Computed properties of TaTcIrGa (P42/mmc)

This crystal was modelled from TaTcIrAl (F-43m) by rearranging the Al and Ta atoms into a pattern of space group P42/mmc, then replacing Al by Ga.

Method
The geometry is from r2SCAN (VASP, 500 eV cutoff) under symmetry constraints. Values from PBEsol (VASP) and the machine-learned potential PET-OMAD-S follow a separate relaxation.

Computing times, on virtual CPUs of a shared Intel Xeon server
Method | k-points | One run
r2SCAN (VASP) | 8×8×6 | 5.2 min on 1 CPU
PBEsol (VASP) | 8×8×6 | 2.3 min on 1 CPU
mBEEF (VASP) | 8×8×6 | 3 min on 2 CPUs
HSE06 (VASP) | 8×8×6 | 56 min on 16 CPUs
PET-OMAD-S | n/a | under 1 s on 1 CPU
One run is the wall time to compute the 8-atom cell from scratch, at fixed geometry with those k-points, plus any analysis of its bands, orbitals and charges, which differs between methods. HSE06 (VASP) takes its exact exchange from every second k-point along each axis.

The density of states is a broadened average over interpolated bands, and can be 20% or more from the value at the Fermi level itself.

Structure
Tetragonal, P42/mmc (No. 131), with a = 4.347 Å, c = 6.339 Å
Ga 2e (0, 0, 1/4)
Ta 2f (1/2, 1/2, 1/4)
Tc 2c (0, 1/2, 0)
Ir 2d (1/2, 0, 0)

Properties
Property | r2SCAN | PBEsol | PET-OMAD-S
Formation energy (eV/atom) | −0.531 | −0.454 | −0.432
Volume per atom (Å³) | 14.97 | 14.76 | 14.74
Bulk modulus (GPa) | n/a | n/a | 248
Density of states at E_F (states/eV per atom) | 0.11 | 0.14 | n/a

It has no band gap in r2SCAN, and the states at the Fermi level are mainly Tc d and Ta d. It has none in HSE06 either.

Stability
At 0 K, PET-OMAD-S finds no imaginary vibration in a supercell of 64 atoms.